Relaxed structures: MnCo4Ni3

The amount of Fe in MnCo4Ni3 was varied, by putting it in place of one Co atom (site 3 of 3) in cells of 32, 16 and 8 atoms. In each cell the atoms and the lattice relaxed.

Fe substituting for Co (site 3 of 3) in MnCo4Ni3 (P-4m2), 6.25% Fe, spin-polarized, relaxed in PBEsol (VASP):
{"group": "I-4m2", "cell": {"a": 7.017, "c": 13.806}, "sites": [["Co", "2d", 0, 0.5, 0.75], ["Co", "4e", 0, 0, 0.2501], ["Co", "8h", 0.2491, 0.2509, 0.75], ["Co", "8i", 0, 0.2485, 0.3699], ["Co", "8i", 0, 0.25, 0.8698], ["Fe", "2c", 0, 0.5, 0.25], ["Mn", "8g", 0.2498, 0.2498, 0], ["Ni", "2a", 0, 0, 0], ["Ni", "2b", 0, 0, 0.5], ["Ni", "4f", 0, 0.5, 0.0006], ["Ni", "8i", 0, 0.2492, 0.1268], ["Ni", "8i", 0, 0.2506, 0.6267]]}

Fe substituting for Co (site 3 of 3) in MnCo4Ni3 (P-4m2), 12.5% Fe, spin-polarized, relaxed in PBEsol (VASP):
{"group": "I-42m", "cell": {"a": 4.959, "c": 13.833}, "sites": [["Co", "2b", 0, 0, 0.5], ["Co", "4c", 0, 0.5, 0], ["Co", "8i", 0.2484, 0.2484, 0.6205], ["Fe", "2a", 0, 0, 0], ["Mn", "4d", 0, 0.5, 0.25], ["Ni", "4e", 0, 0, 0.2492], ["Ni", "8i", 0.2497, 0.2497, 0.3763]]}

Fe substituting for Co (site 3 of 3) in MnCo4Ni3 (P-4m2), 25% Fe, spin-polarized, relaxed in PBEsol (VASP):
8
Lattice="0 3.5103 0 0 0 3.5103 6.9146 0 0" pbc="T T T"
Mn 0 0 0
Co 3.457 0 0
Ni 1.737 1.755 0
Co 5.142 1.755 0
Co 1.773 0 1.755
Ni 5.177 0 1.755
Ni 0 1.755 1.755
Fe 3.457 1.755 1.755
